Orthorhombic TaCoSi2 from first principles

TaCoSi2 was modelled from ZrTiSi2 (Pmm2; itself made from TiSi by substitution) by replacing Zr by Hf, then replacing Ti by Co, then replacing Hf by Ta.

Method
Structure relaxed by PBEsol in the program VASP. Relaxed separately: the machine-learned potential PET-OMat-S, r2SCAN (our DFT code) and PBE (our DFT code).

Computing times, on virtual CPUs of a shared Intel Xeon (Granite Rapids) server
Method | k-points | One run
PBEsol (VASP) | 9×9×9 | not given
PBE (our DFT code) | 9×9×9 | 11 s on 1 CPU
r2SCAN (our DFT code) | 9×9×9 | 24 s on 1 CPU
PET-OMat-S | n/a | under 1 s on 1 CPU
One run is the wall time to compute the 4-atom cell from scratch, at fixed geometry with those k-points, plus any analysis of its bands, orbitals and charges, which differs between methods.

A machine-learned potential finds that this structure, once disturbed, distorts and gains at least 196 meV per atom. The density of states is a broadened average over interpolated bands, and can be 20% or more from the value at the Fermi level itself. The properties listed below are for a state with no moment on Co. The Fermi velocity is from interpolated bands, which at times puts it 10 to 20% too low.

Structure
The crystal is orthorhombic (Pmmm). Its primitive cell in POSCAR format:
TaCoSi2
1.0
3.9023 0 0
0 3.5188 0
0 0 3.7698
Si Co Ta
2 1 1
Direct
0 0.5 0.5508
0.5 0.5 0.0508
0.5 0 0.5508
0 0 0.0508

Properties
Property | Method and value
Formation energy (eV/atom) | PBEsol gives −0.306, PET-OMat-S gives −0.219, r2SCAN gives −0.128, PBE gives −0.215
Volume per atom (Å³) | PBEsol gives 12.94, PET-OMat-S gives 13.32, r2SCAN gives 12.99, PBE gives 13.41
Density of states at E_F (states/eV per atom) | PBEsol gives 0.66, r2SCAN gives 0.63, PBE gives 0.73
Mean Fermi velocity (10⁵ m/s) | PBEsol gives 3.0, r2SCAN gives 3.4, PBE gives 3.5

It has no band gap in PBEsol, and the states at the Fermi level are mainly Co d and Ta d.

Stability
At 0 K, PET-OMat-S finds it unstable, with imaginary vibration at the zone centre (down to 54i cm⁻¹).